Crystal record: MnPtS2 (R-3m)

MnPtS2 was built from MnPdS2 (R-3m) by replacing Pd by Pt.

We optimised the atoms and lattice with plane-wave PBEsol in VASP, keeping the symmetry. We then ran the hybrid HSE06 (VASP) on the result.

Computing times, on virtual CPUs of a shared Intel Xeon server
Method | k-points | One run
PBEsol (VASP) | 13×13×13 | not given
MVS (VASP) | 13×13×13 | not given
r2SCAN (VASP) | 13×13×13 | not given
HSE06 (VASP) | 7×7×7 | not given
PBEsol+DMFT (w2dynamics) | 12×12×12 | 5.1 min on 8 CPUs
One run is the wall time to compute the 4-atom cell from scratch, at fixed geometry with those k-points, plus any analysis of its bands, orbitals and charges, which differs between methods. DMFT's k-points and times are for primitive cells, which can have fewer atoms, and one run covers its bands and all the iterations of its loop.

The formation energy's elemental references include antiferromagnetic fcc Mn and the S8 molecule. The anisotropy is the energy with the spins across an axis, as a mean over such directions, less that with them along it. Here that axis is the crystal's main axis of symmetry. It is the spin-orbit part alone, with no dipolar or shape energy, for a perfectly ordered crystal at 0 K, from the magnetic force theorem on a finer k-mesh than the one listed (in the first method, 23×23×23). In tests on 17 metals, PBEsol gave the measured sign for 16, but came within a factor of two for only 10. A semiconductor whose gap it closes can get the wrong sign, as MnTe did. Bulk MnPtS2 was computed with parallel spins. At its relaxed geometry under PBEsol, the lower of two antiparallel starts ends about 25 meV per magnetic atom higher, and no other order was tried.

Method | Formation energy (eV/atom) | Spin moment per atom (μB) | Volume per atom (Å³) | Magnetocrystalline anisotropy (positive for an easy axis), in meV/atom
PBEsol | −0.465 | 0.47 | 14.89 | 0.040
HSE06 | n/a | 0.60 | n/a | n/a

It has no band gap in PBEsol, and the states at the Fermi level are mainly Pt d and Mn d. With levels on about a quarter more k-points along each axis than its usual fine mesh, PBEsol gives a magnetocrystalline anisotropy (positive for an easy axis) of 0.024 meV/atom. r2SCAN in the program VASP disagrees on the spin moment per atom, giving 0.82 μB. Dynamical mean-field theory (PBEsol+DMFT in w2dynamics; U = 6 eV and J = 0.76 eV on Mn d; a static U of 3 eV on S p) describes the paramagnet at 600 K. Such results depend on U and J, and some true Mott insulators stay metals. The paramagnet is a bad metal, in which d electrons of Mn scatter too strongly to form quasiparticles, so it has no mass enhancement. It has unscreened d moments of up to 1.7 μB.

At 0 K, the machine-learned potential PET-OMat-S finds it unstable, with imaginary vibration in a supercell of 64 atoms (down to 42i cm⁻¹).

{"space_group": "R-3m (No. 166, hexagonal axes)", "abc_angstrom": [3.084, 3.084, 21.697], "angles": [90, 90, 120], "sites": [["S", "6c", 0, 0, 0.3962], ["Mn", "3a", 0, 0, 0], ["Pt", "3b", 0, 0, 0.5]]}